Crystal record: CaPdAu (Imma)

This crystal was built from CaPdCu (Imma) by replacing Cu by Au.

How was it computed?
r2SCAN: meta-GGA DFT, gave the structure
PBEsol: plane-wave DFT, relaxed for itself

Computing times, on virtual CPUs of a shared AMD EPYC server
Method | k-points | One run
r2SCAN | 10×10×10 | 1.9 min on 1 CPU
PBEsol | 10×10×10 | 66 s on 1 CPU
r2SCAN+rVV10+SOC | 10×10×10 | 1.7 min on 8 CPUs
HSE12s | 8×8×8 | 66 s on 8 CPUs
HSE06 | 8×8×8 | 49 s on 8 CPUs
One run is the wall time to compute the 6-atom cell from scratch, at fixed geometry with those k-points, plus any analysis of its bands, orbitals and charges, which differs between methods.

The plasma energy is the unscreened one, from the bands' slopes on the Fermi surface, which was sampled on a fine grid of its own, and not on the k-mesh. It is not the plasmon's energy, which is shifted by transitions between bands. Among metals that have been measured, Drude fits to optical data mostly come within 10% of such values for simple and noble metals. They are up to about 40% lower for transition metals and their compounds, and lower still for strongly correlated ones. The mean over directions is a root mean square. Spin-orbit coupling can matter with Au: in tests on metals with 5d elements, it lowered the plasma energy by 5% typically and 17% at most. The resistivity is only the part that phonons cause in a perfect, ordered crystal, by the Boltzmann equation with harmonic phonons and no thermal expansion. In tests, half of 74 compounds measured 1.1 to 2 times r2SCAN's value, or 1.2 to 2.1 times PBEsol's, in part from their defects. A quarter measured more, carbides often several times as much, and a few about a third less than was computed. Spin-orbit coupling is left out, and can matter with Au: in tests with Ta, W, Re, Ir and Pt, leaving it out put the resistivity 4 to 36% low. The mean over directions is the inverse of the mean conductivity, and is near a polycrystal's value.

Where are the atoms?
data_CaPdAu
_symmetry_space_group_name_H-M 'Imma'
_symmetry_Int_Tables_number 74
_cell_length_a 5.532
_cell_length_b 5.549
_cell_length_c 7.772
_cell_angle_alpha 90
_cell_angle_beta 90
_cell_angle_gamma 90
loop_
_atom_site_label
_atom_site_fract_x
_atom_site_fract_y
_atom_site_fract_z
Ca1 0 0.25 0.373
Au1 0.25 0.25 0.75
Pd1 0 0 0

What does the calculation predict?
Property | r2SCAN | PBEsol
Formation energy (eV/atom) | −0.754 | −0.721
Volume per atom (Å³) | 19.88 | 19.39
Resistivity from phonons at 300 K (mean over directions), in μΩ cm | 10.87 | 10.62
Drude plasma energy (mean over directions), in eV | 4.30 | 4.09

It has no band gap in r2SCAN. It has none in HSE12s or HSE06 either.

What is known of its stability?
At 0 K, r2SCAN finds no imaginary vibration in a supercell of 48 atoms.